Monoclinic Ag2In2Bi from first principles

Ag2In2Bi was derived from Ag2In2Sn (Cm; itself made from In by substitution) by replacing Sn by Bi.

Method
Quantum ESPRESSO relaxed the cell in PBEsol, with PseudoDojo 0.4.1 norm-conserving PBEsol pseudopotentials, cutoffs of 80 Ry for the orbitals and 320 Ry for the density, and Gaussian smearing of 0.1 eV. A copy was also relaxed with the machine-learned potential PET-OMAD-S.

Computing times, on virtual CPUs of a shared server
Method | k-points | One run
PBEsol (Quantum ESPRESSO) | 10×10×7 | 6 min on 16 CPUs
r2SCAN (VASP) | 10×10×7 | not given
PET-OMAD-S | n/a | under 1 s on 1 CPU
One run is the wall time to compute the 5-atom cell from scratch, at fixed geometry with those k-points, plus any analysis of its bands, orbitals and charges, which differs between methods.

A machine-learned potential finds that this structure, once disturbed, distorts and gains at least 23 meV per atom. The density of states is a broadened average over interpolated bands, and can be 20% or more from the value at the Fermi level itself. A review of the runs doubts the density of states, as the k-mesh, or the interpolation on it, may be too coarse.

Properties
Method | Formation energy (eV/atom) | Volume per atom (Å³) | Density of states at E_F (states/eV per atom)
PBEsol | 0.070 | 22.45 | 0.38
PET-OMAD-S | 0.063 | 22.50 | n/a

It has no band gap in PBEsol.

Stability
At 0 K, PET-OMAD-S finds almost no stiffness against one strain. In PBEsol it is unstable against its elements.

Structure
data_Ag2In2Bi
_symmetry_space_group_name_H-M 'Cm'
_symmetry_Int_Tables_number 8
_cell_length_a 9.883
_cell_length_b 4.576
_cell_length_c 6.844
_cell_angle_alpha 90
_cell_angle_beta 133.51
_cell_angle_gamma 90
loop_
_atom_site_label
_atom_site_fract_x
_atom_site_fract_y
_atom_site_fract_z
Ag1 0.0066 0 0.0029
Ag2 0.7952 0 0.416
In1 0.4052 0 0.1918
In2 0.19 0 0.5677
Bi1 0.603 0 0.8216